Relaxed structures: Ti8Ge

A uniaxial stress strained Ti8Ge along [110]. Positive strain is tensile. The atoms and the rest of the lattice relaxed, so that the only stress is the imposed one.

Ti8Ge (I4/mmm), -1% uniaxial strain along [110], relaxed in r2SCAN (VASP):
{"group": "Fmmm", "cell": {"a": 3.959, "b": 12.245, "c": 12.421}, "sites": [["Ge", "4a", 0, 0, 0], ["Ti", "8h", 0, 0.1633, 0.5], ["Ti", "8i", 0, 0, 0.3356], ["Ti", "16m", 0, 0.1661, 0.1656]]}

Ti8Ge (I4/mmm), -1% uniaxial strain along [110], relaxed in PBEsol (VASP):
{"group": "Fmmm", "cell": {"a": 3.9, "b": 12.103, "c": 12.268}, "sites": [["Ge", "4a", 0, 0, 0], ["Ti", "8h", 0, 0.1629, 0.5], ["Ti", "8i", 0, 0, 0.3362], ["Ti", "16m", 0, 0.1656, 0.1653]]}

Ti8Ge (I4/mmm), +1% uniaxial strain along [110], relaxed in r2SCAN (VASP):
{"group": "Fmmm", "cell": {"a": 3.929, "b": 12.318, "c": 12.492}, "sites": [["Ge", "4a", 0, 0, 0], ["Ti", "8h", 0, 0.1635, 0.5], ["Ti", "8i", 0, 0, 0.3355], ["Ti", "16m", 0, 0.1662, 0.1657]]}

Ti8Ge (I4/mmm), +1% uniaxial strain along [110], relaxed in PBEsol (VASP):
{"group": "Fmmm", "cell": {"a": 3.866, "b": 12.183, "c": 12.347}, "sites": [["Ge", "4a", 0, 0, 0], ["Ti", "8h", 0, 0.1631, 0.5], ["Ti", "8i", 0, 0, 0.3362], ["Ti", "16m", 0, 0.1657, 0.1654]]}

Ti8Ge (I4/mmm), +2% uniaxial strain along [110], relaxed in r2SCAN (VASP):
{"group": "Fmmm", "cell": {"a": 3.915, "b": 12.27, "c": 12.616}, "sites": [["Ge", "4a", 0, 0, 0], ["Ti", "8h", 0, 0.1632, 0.5], ["Ti", "8i", 0, 0, 0.3349], ["Ti", "16m", 0, 0.1665, 0.1655]]}

Ti8Ge (I4/mmm), +2% uniaxial strain along [110], relaxed in PBEsol (VASP):
{"group": "Fmmm", "cell": {"a": 3.852, "b": 12.134, "c": 12.47}, "sites": [["Ge", "4a", 0, 0, 0], ["Ti", "8h", 0, 0.1628, 0.5], ["Ti", "8i", 0, 0, 0.3357], ["Ti", "16m", 0, 0.1659, 0.1652]]}

Ti8Ge (I4/mmm), +2% uniaxial strain along [110], other dimensions held, relaxed in r2SCAN (VASP):
{"group": "Fmmm", "cell": {"a": 3.944, "b": 12.369, "c": 12.616}, "sites": [["Ge", "4a", 0, 0, 0], ["Ti", "8h", 0, 0.1635, 0.5], ["Ti", "8i", 0, 0, 0.335], ["Ti", "16m", 0, 0.1665, 0.1657]]}

Ti8Ge (I4/mmm), +2% uniaxial strain along [110], other dimensions held, relaxed in PBEsol (VASP):
{"group": "Fmmm", "cell": {"a": 3.883, "b": 12.225, "c": 12.47}, "sites": [["Ge", "4a", 0, 0, 0], ["Ti", "8h", 0, 0.163, 0.5], ["Ti", "8i", 0, 0, 0.3358], ["Ti", "16m", 0, 0.1659, 0.1654]]}
